Relaxed structures: Ti4Mn2Rh4Au2Al3Ga

A uniaxial stress strained Ti4Mn2Rh4Au2Al3Ga along [010]. Positive strain is tensile. Indices refer to the conventional cell of the ordered crystal (Fmm2). On the tetragonal axes of the simpler crystal in which Al and Ga aren't told apart, [010] is of the type <100>. The atoms and the rest of the lattice relaxed, so that the only stress is the imposed one.

Ti4Mn2Rh4Au2Al3Ga (Fmm2), -3% uniaxial strain along [010], relaxed in r2SCAN:
{"group": "Fmm2", "cell": {"a": 8.238, "b": 8.482, "c": 12.867}, "sites": [["Al", "4a", 0, 0, 0.3689], ["Al", "8b", 0.25, 0.25, 0.1312], ["Au", "8d", 0.2489, 0, 0.4983], ["Ga", "4a", 0, 0, 0.8666], ["Mn", "8c", 0, 0.2498, 0.7506], ["Rh", "8c", 0, 0.2496, 0.5029], ["Rh", "8d", 0.248, 0, 0.2494], ["Ti", "4a", 0, 0, 0.1361], ["Ti", "4a", 0, 0, 0.636], ["Ti", "8b", 0.25, 0.25, 0.3637]]}

Ti4Mn2Rh4Au2Al3Ga (Fmm2), -3% uniaxial strain along [010], relaxed in PBEsol:
{"group": "Fmm2", "cell": {"a": 8.177, "b": 8.379, "c": 12.956}, "sites": [["Al", "4a", 0, 0, 0.3692], ["Al", "8b", 0.25, 0.25, 0.131], ["Au", "8d", 0.249, 0, 0.4988], ["Ga", "4a", 0, 0, 0.867], ["Mn", "8c", 0, 0.2499, 0.7504], ["Rh", "8c", 0, 0.2498, 0.5025], ["Rh", "8d", 0.2481, 0, 0.2495], ["Ti", "4a", 0, 0, 0.137], ["Ti", "4a", 0, 0, 0.6369], ["Ti", "8b", 0.25, 0.25, 0.3628]]}

Ti4Mn2Rh4Au2Al3Ga (Fmm2), -1.5% uniaxial strain along [010], relaxed in r2SCAN:
{"group": "Fmm2", "cell": {"a": 8.366, "b": 8.48, "c": 12.719}, "sites": [["Al", "4a", 0, 0, 0.3692], ["Al", "8b", 0.25, 0.25, 0.1309], ["Au", "8d", 0.2487, 0, 0.4997], ["Ga", "4a", 0, 0, 0.8669], ["Mn", "8c", 0, 0.2499, 0.7503], ["Rh", "8c", 0, 0.2496, 0.5017], ["Rh", "8d", 0.2478, 0, 0.2493], ["Ti", "4a", 0, 0, 0.1356], ["Ti", "4a", 0, 0, 0.6358], ["Ti", "8b", 0.25, 0.25, 0.3643]]}

Ti4Mn2Rh4Au2Al3Ga (Fmm2), -1.5% uniaxial strain along [010], relaxed in PBEsol:
{"group": "Fmm2", "cell": {"a": 8.304, "b": 8.402, "c": 12.757}, "sites": [["Al", "4a", 0, 0, 0.3698], ["Al", "8b", 0.25, 0.25, 0.1305], ["Au", "8d", 0.2488, 0, 0.4998], ["Ga", "4a", 0, 0, 0.8674], ["Mn", "8c", 0, 0.2499, 0.7503], ["Rh", "8c", 0, 0.2498, 0.5015], ["Rh", "8d", 0.248, 0, 0.2494], ["Ti", "4a", 0, 0, 0.1363], ["Ti", "4a", 0, 0, 0.6366], ["Ti", "8b", 0.25, 0.25, 0.3635]]}

Ti4Mn2Rh4Au2Al3Ga (Fmm2), +1.5% uniaxial strain along [010], relaxed in r2SCAN:
{"group": "Fmm2", "cell": {"a": 8.476, "b": 8.621, "c": 12.473}, "sites": [["Al", "4a", 0, 0, 0.1302], ["Al", "8b", 0.25, 0.25, 0.3696], ["Au", "8c", 0, 0.2481, 0.9983], ["Ga", "4a", 0, 0, 0.6327], ["Mn", "8d", 0.25, 0, 0.7501], ["Rh", "8c", 0, 0.2476, 0.2507], ["Rh", "8d", 0.2497, 0, 0.9997], ["Ti", "4a", 0, 0, 0.3657], ["Ti", "4a", 0, 0, 0.865], ["Ti", "8b", 0.25, 0.25, 0.1347]]}

Ti4Mn2Rh4Au2Al3Ga (Fmm2), +1.5% uniaxial strain along [010], relaxed in PBEsol:
{"group": "Fmm2", "cell": {"a": 8.42, "b": 8.556, "c": 12.458}, "sites": [["Al", "4a", 0, 0, 0.1296], ["Al", "8b", 0.25, 0.25, 0.3702], ["Au", "8c", 0, 0.2481, 0.9985], ["Ga", "4a", 0, 0, 0.632], ["Mn", "8d", 0.25, 0, 0.7501], ["Rh", "8c", 0, 0.2477, 0.2507], ["Rh", "8d", 0.2499, 0, 0.9996], ["Ti", "4a", 0, 0, 0.3651], ["Ti", "4a", 0, 0, 0.8643], ["Ti", "8b", 0.25, 0.25, 0.1353]]}

Ti4Mn2Rh4Au2Al3Ga (Fmm2), +3% uniaxial strain along [010], relaxed in r2SCAN:
{"group": "Fmm2", "cell": {"a": 8.475, "b": 8.748, "c": 12.363}, "sites": [["Al", "4a", 0, 0, 0.13], ["Al", "8b", 0.25, 0.25, 0.3699], ["Au", "8c", 0, 0.2477, 0.9977], ["Ga", "4a", 0, 0, 0.6325], ["Mn", "8d", 0.25, 0, 0.7502], ["Rh", "8c", 0, 0.2474, 0.2508], ["Rh", "8d", 0.2498, 0, 0.9999], ["Ti", "4a", 0, 0, 0.3665], ["Ti", "4a", 0, 0, 0.8654], ["Ti", "8b", 0.25, 0.25, 0.1343]]}

Ti4Mn2Rh4Au2Al3Ga (Fmm2), +3% uniaxial strain along [010], relaxed in PBEsol:
{"group": "Fmm2", "cell": {"a": 8.424, "b": 8.683, "c": 12.336}, "sites": [["Al", "4a", 0, 0, 0.1294], ["Al", "8b", 0.25, 0.25, 0.3705], ["Au", "8c", 0, 0.2478, 0.9979], ["Ga", "4a", 0, 0, 0.6318], ["Mn", "8d", 0.25, 0, 0.7502], ["Rh", "8c", 0, 0.2475, 0.2508], ["Rh", "8d", 0.25, 0, 0.9999], ["Ti", "4a", 0, 0, 0.3659], ["Ti", "4a", 0, 0, 0.8647], ["Ti", "8b", 0.25, 0.25, 0.1348]]}

Ti4Mn2Rh4Au2Al3Ga (Fmm2), +3% uniaxial strain along [010], other dimensions held, relaxed in r2SCAN:
{"group": "Fmm2", "cell": {"a": 8.478, "b": 8.748, "c": 12.589}, "sites": [["Al", "4a", 0, 0, 0.1304], ["Al", "8b", 0.25, 0.25, 0.3694], ["Au", "8c", 0, 0.2479, 0.9973], ["Ga", "4a", 0, 0, 0.6332], ["Mn", "8d", 0.2499, 0, 0.7503], ["Rh", "8c", 0, 0.2475, 0.2507], ["Rh", "8d", 0.2499, 0, 0.0002], ["Ti", "4a", 0, 0, 0.3655], ["Ti", "4a", 0, 0, 0.8651], ["Ti", "8b", 0.25, 0.25, 0.1349]]}

Ti4Mn2Rh4Au2Al3Ga (Fmm2), +3% uniaxial strain along [010], other dimensions held, relaxed in PBEsol:
{"group": "Fmm2", "cell": {"a": 8.414, "b": 8.683, "c": 12.594}, "sites": [["Al", "4a", 0, 0, 0.1297], ["Al", "8b", 0.25, 0.25, 0.3701], ["Au", "8c", 0, 0.248, 0.9975], ["Ga", "4a", 0, 0, 0.6325], ["Mn", "8d", 0.2499, 0, 0.7504], ["Rh", "8c", 0, 0.2476, 0.2508], ["Rh", "8d", 0.2499, 0, 0.5], ["Ti", "4a", 0, 0, 0.3649], ["Ti", "4a", 0, 0, 0.8643], ["Ti", "8b", 0.25, 0.25, 0.1355]]}
